Relaxed structures: Nb4InGaB2

One point defect at a time was put into Nb4InGaB2: B vacancy; Ga-on-In antisite. The perfect cell has 32 atoms. Its lattice was held, and the atoms relaxed.

Nb4InGaB2 (P-6m2), relaxed in r2SCAN:
{"group": "P-6m2", "cell": {"a": 3.221, "c": 14.085}, "sites": [["B", "2i", "2/3", "1/3", 0.2591], ["Ga", "1d", "1/3", "2/3", 0.5], ["In", "1a", 0, 0, 0], ["Nb", "2g", 0, 0, 0.3479], ["Nb", "2h", "1/3", "2/3", 0.171]]}

Nb4InGaB2 (P-6m2), relaxed in PBEsol:
{"group": "P-6m2", "cell": {"a": 3.198, "c": 13.997}, "sites": [["B", "2i", "2/3", "1/3", 0.2588], ["Ga", "1d", "1/3", "2/3", 0.5], ["In", "1a", 0, 0, 0], ["Nb", "2g", 0, 0, 0.3479], ["Nb", "2h", "1/3", "2/3", 0.1704]]}

Nb4InGaB2 (P-6m2), relaxed in r2SCAN+D3(BJ)-ATM:
{"group": "P-6m2", "cell": {"a": 3.212, "c": 14.04}, "sites": [["B", "2i", "2/3", "1/3", 0.2592], ["Ga", "1d", "1/3", "2/3", 0.5], ["In", "1a", 0, 0, 0], ["Nb", "2g", 0, 0, 0.3482], ["Nb", "2h", "1/3", "2/3", 0.1708]]}

A neutral B vacancy in Nb4InGaB2 (P-6m2), 32-atom cell, relaxed in r2SCAN:
{"group": "P3m1", "cell": {"a": 6.443, "c": 14.085}, "sites": [["B", "1b", "1/3", "2/3", 0.7411], ["B", "3d", 0.3327, 0.1663, 0.2594], ["B", "3d", 0.333, 0.1665, 0.7404], ["Ga", "1c", "2/3", "1/3", 0.4984], ["Ga", "3d", 0.1684, 0.3368, 0.4999], ["In", "1a", 0, 0, 0.0023], ["In", "3d", 0.5004, 0.0008, 0.9998], ["Nb", "1a", 0, 0, 0.3496], ["Nb", "1a", 0, 0, 0.6514], ["Nb", "1c", "2/3", "1/3", 0.1716], ["Nb", "1c", "2/3", "1/3", 0.8282], ["Nb", "3d", 0.1662, 0.3323, 0.8288], ["Nb", "3d", 0.168, 0.3359, 0.1708], ["Nb", "3d", 0.5, 0, 0.3488], ["Nb", "3d", 0.5001, 0.0002, 0.6515]]}

A neutral B vacancy in Nb4InGaB2 (P-6m2), 32-atom cell, relaxed in PBEsol:
{"group": "P3m1", "cell": {"a": 6.396, "c": 13.997}, "sites": [["B", "1a", 0, 0, 0.7414], ["B", "3d", 0.5002, 0.0003, 0.7407], ["B", "3d", 0.5003, 0.0007, 0.2591], ["Ga", "1b", "1/3", "2/3", 0.498], ["Ga", "3d", 0.3301, 0.165, 0.4998], ["In", "1c", "2/3", "1/3", 0.0026], ["In", "3d", 0.167, 0.334, 0.9999], ["Nb", "1b", "1/3", "2/3", 0.1709], ["Nb", "1b", "1/3", "2/3", 0.8289], ["Nb", "1c", "2/3", "1/3", 0.3495], ["Nb", "1c", "2/3", "1/3", 0.6513], ["Nb", "3d", 0.1663, 0.3325, 0.3484], ["Nb", "3d", 0.1668, 0.3336, 0.6516], ["Nb", "3d", 0.3298, 0.1649, 0.1706], ["Nb", "3d", 0.3343, 0.1672, 0.8295]]}

A neutral B vacancy in Nb4InGaB2 (P-6m2), 32-atom cell, relaxed in r2SCAN+D3(BJ)-ATM:
{"group": "P3m1", "cell": {"a": 6.424, "c": 14.04}, "sites": [["B", "1b", "1/3", "2/3", 0.7411], ["B", "3d", 0.3327, 0.1663, 0.2595], ["B", "3d", 0.333, 0.1665, 0.7404], ["Ga", "1c", "2/3", "1/3", 0.4983], ["Ga", "3d", 0.1684, 0.3368, 0.4999], ["In", "1a", 0, 0, 0.0024], ["In", "3d", 0.5004, 0.0007, 0.9998], ["Nb", "1a", 0, 0, 0.3499], ["Nb", "1a", 0, 0, 0.651], ["Nb", "1c", "2/3", "1/3", 0.1713], ["Nb", "1c", "2/3", "1/3", 0.8285], ["Nb", "3d", 0.0004, 0.5002, 0.349], ["Nb", "3d", 0.1661, 0.3323, 0.8291], ["Nb", "3d", 0.1682, 0.3364, 0.1707], ["Nb", "3d", 0.5001, 0.0003, 0.6513]]}

A neutral Ga-on-In antisite in Nb4InGaB2 (P-6m2), 32-atom cell, relaxed in r2SCAN:
{"group": "P-6m2", "cell": {"a": 6.443, "c": 14.085}, "sites": [["B", "2h", "1/3", "2/3", 0.2561], ["B", "6n", 0.3327, 0.1664, 0.2575], ["Ga", "1a", 0, 0, 0], ["Ga", "1f", "2/3", "1/3", 0.5], ["Ga", "3k", 0.1673, 0.3346, 0.5], ["In", "3j", 0.501, 0.002, 0], ["Nb", "2g", 0, 0, 0.3467], ["Nb", "2i", "2/3", "1/3", 0.17], ["Nb", "6n", 0.0007, 0.5004, 0.3461], ["Nb", "6n", 0.1653, 0.3306, 0.1681]]}

A neutral Ga-on-In antisite in Nb4InGaB2 (P-6m2), 32-atom cell, relaxed in PBEsol:
{"group": "P-6m2", "cell": {"a": 6.396, "c": 13.997}, "sites": [["B", "2h", "1/3", "2/3", 0.2559], ["B", "6n", 0.3327, 0.1664, 0.2573], ["Ga", "1a", 0, 0, 0], ["Ga", "1f", "2/3", "1/3", 0.5], ["Ga", "3k", 0.1672, 0.3344, 0.5], ["In", "3j", 0.5009, 0.0017, 0], ["Nb", "2g", 0, 0, 0.3467], ["Nb", "2i", "2/3", "1/3", 0.1694], ["Nb", "6n", 0.0007, 0.5004, 0.3462], ["Nb", "6n", 0.1653, 0.3306, 0.1676]]}

A neutral Ga-on-In antisite in Nb4InGaB2 (P-6m2), 32-atom cell, relaxed in r2SCAN+D3(BJ)-ATM:
{"group": "P-6m2", "cell": {"a": 6.424, "c": 14.04}, "sites": [["B", "2h", "1/3", "2/3", 0.2561], ["B", "6n", 0.3327, 0.1664, 0.2575], ["Ga", "1a", 0, 0, 0], ["Ga", "1f", "2/3", "1/3", 0.5], ["Ga", "3k", 0.1673, 0.3346, 0.5], ["In", "3j", 0.501, 0.002, 0], ["Nb", "2g", 0, 0, 0.347], ["Nb", "2i", "2/3", "1/3", 0.1698], ["Nb", "6n", 0.0008, 0.5004, 0.3465], ["Nb", "6n", 0.1653, 0.3306, 0.1678]]}
